Relaxed structures: La2ScZrAs4

One point defect at a time was put into La2ScZrAs4: Zr vacancy; La vacancy (site 1 of 2). The perfect cell has 32 atoms. Its lattice was held, and the atoms relaxed.

A neutral Zr vacancy in La2ScZrAs4 (P2/m), 32-atom cell, relaxed in r2SCAN:
{"group": "C2/m", "cell": {"a": 14.201, "b": 16.384, "c": 8.254, "beta": 125.01}, "sites": [["As", "4i", 0.2395, 0.5, 0.7224], ["As", "4i", 0.2459, 0, 0.7206], ["As", "8j", 0.0071, 0.3761, 0.2804], ["As", "8j", 0.0123, 0.1303, 0.2774], ["As", "8j", 0.2385, 0.2499, 0.7204], ["La", "2a", 0, 0, 0], ["La", "2b", 0, 0.5, 0], ["La", "4g", 0, 0.2528, 0], ["La", "8j", 0.244, 0.1235, 0.9873], ["Sc", "8j", 0.2482, 0.1243, 0.4992], ["Zr", "2d", 0, 0.5, 0.5], ["Zr", "4h", 0, 0.2486, 0.5]]}

A neutral Zr vacancy in La2ScZrAs4 (P2/m), 32-atom cell, relaxed in PBEsol:
{"group": "C2/m", "cell": {"a": 14.023, "b": 16.171, "c": 8.15, "beta": 125.01}, "sites": [["As", "4i", 0.2391, 0.5, 0.7217], ["As", "4i", 0.243, 0, 0.716], ["As", "8j", 0.0072, 0.3757, 0.2783], ["As", "8j", 0.0132, 0.1279, 0.2831], ["As", "8j", 0.2393, 0.2503, 0.7212], ["La", "2a", 0, 0, 0], ["La", "2b", 0, 0.5, 0], ["La", "4g", 0, 0.2516, 0], ["La", "8j", 0.2447, 0.1238, 0.9894], ["Sc", "8j", 0.2497, 0.1251, 0.4991], ["Zr", "2d", 0, 0.5, 0.5], ["Zr", "4h", 0, 0.2497, 0.5]]}

A neutral La vacancy (site 1 of 2) in La2ScZrAs4 (P2/m), 32-atom cell, relaxed in r2SCAN:
{"group": "C2/m", "cell": {"a": 14.201, "b": 16.384, "c": 8.254, "beta": 125.01}, "sites": [["As", "4i", 0.2367, 0.5, 0.7129], ["As", "4i", 0.2393, 0, 0.7217], ["As", "8j", 0.0073, 0.3738, 0.2762], ["As", "8j", 0.0113, 0.1236, 0.2822], ["As", "8j", 0.2397, 0.2495, 0.7215], ["La", "2b", 0, 0.5, 0], ["La", "4g", 0, 0.2459, 0], ["La", "8j", 0.2456, 0.1227, 0.003], ["Sc", "8j", 0.2495, 0.1238, 0.499], ["Zr", "2c", 0, 0, 0.5], ["Zr", "2d", 0, 0.5, 0.5], ["Zr", "4h", 0, 0.2456, 0.5]]}

A neutral La vacancy (site 1 of 2) in La2ScZrAs4 (P2/m), 32-atom cell, relaxed in PBEsol:
{"group": "C2/m", "cell": {"a": 14.023, "b": 16.171, "c": 8.15, "beta": 125.01}, "sites": [["As", "4i", 0.2385, 0.5, 0.7143], ["As", "4i", 0.2396, 0, 0.7216], ["As", "8j", 0.0074, 0.3735, 0.2767], ["As", "8j", 0.0115, 0.1222, 0.2796], ["As", "8j", 0.2397, 0.2493, 0.7212], ["La", "2b", 0, 0.5, 0], ["La", "4g", 0, 0.2462, 0], ["La", "8j", 0.246, 0.1229, 0.0024], ["Sc", "8j", 0.25, 0.1241, 0.4999], ["Zr", "2c", 0, 0, 0.5], ["Zr", "2d", 0, 0.5, 0.5], ["Zr", "4h", 0, 0.2453, 0.5]]}
